Relaxed structures: Ta2O5

A uniaxial stress strained Ta2O5 along [010]. Positive strain is tensile. The atoms and the rest of the lattice relaxed, so that the only stress is the imposed one.

Ta2O5 (Cmmm), -1.5% uniaxial strain along [010], relaxed in PBEsol (VASP):
{"group": "Cmmm", "cell": {"a": 3.878, "b": 12.823, "c": 3.866}, "sites": [["O", "2a", 0, 0, 0], ["O", "4i", 0, 0.3165, 0], ["O", "4j", 0, 0.1513, 0.5], ["Ta", "4i", 0, 0.1475, 0]]}

Ta2O5 (Cmmm), -0.75% uniaxial strain along [010], relaxed in PBEsol (VASP):
{"group": "Cmmm", "cell": {"a": 3.862, "b": 12.92, "c": 3.866}, "sites": [["O", "2a", 0, 0, 0], ["O", "4i", 0, 0.3156, 0], ["O", "4j", 0, 0.1504, 0.5], ["Ta", "4i", 0, 0.1469, 0]]}

Ta2O5 (Cmmm), +0.75% uniaxial strain along [010], relaxed in PBEsol (VASP):
{"group": "Cmmm", "cell": {"a": 3.829, "b": 13.116, "c": 3.865}, "sites": [["O", "2a", 0, 0, 0], ["O", "4i", 0, 0.3141, 0], ["O", "4j", 0, 0.1487, 0.5], ["Ta", "4i", 0, 0.1456, 0]]}

Ta2O5 (Cmmm), +1.5% uniaxial strain along [010], relaxed in PBEsol (VASP):
{"group": "Cmmm", "cell": {"a": 3.813, "b": 13.213, "c": 3.865}, "sites": [["O", "2a", 0, 0, 0], ["O", "4i", 0, 0.3135, 0], ["O", "4j", 0, 0.1478, 0.5], ["Ta", "4i", 0, 0.1449, 0]]}

Ta2O5 (Cmmm), +1.5% uniaxial strain along [010], other dimensions held, relaxed in PBEsol (VASP):
{"group": "Cmmm", "cell": {"a": 3.844, "b": 13.213, "c": 3.866}, "sites": [["O", "2a", 0, 0, 0], ["O", "4i", 0, 0.3139, 0], ["O", "4j", 0, 0.1484, 0.5], ["Ta", "4i", 0, 0.1453, 0]]}
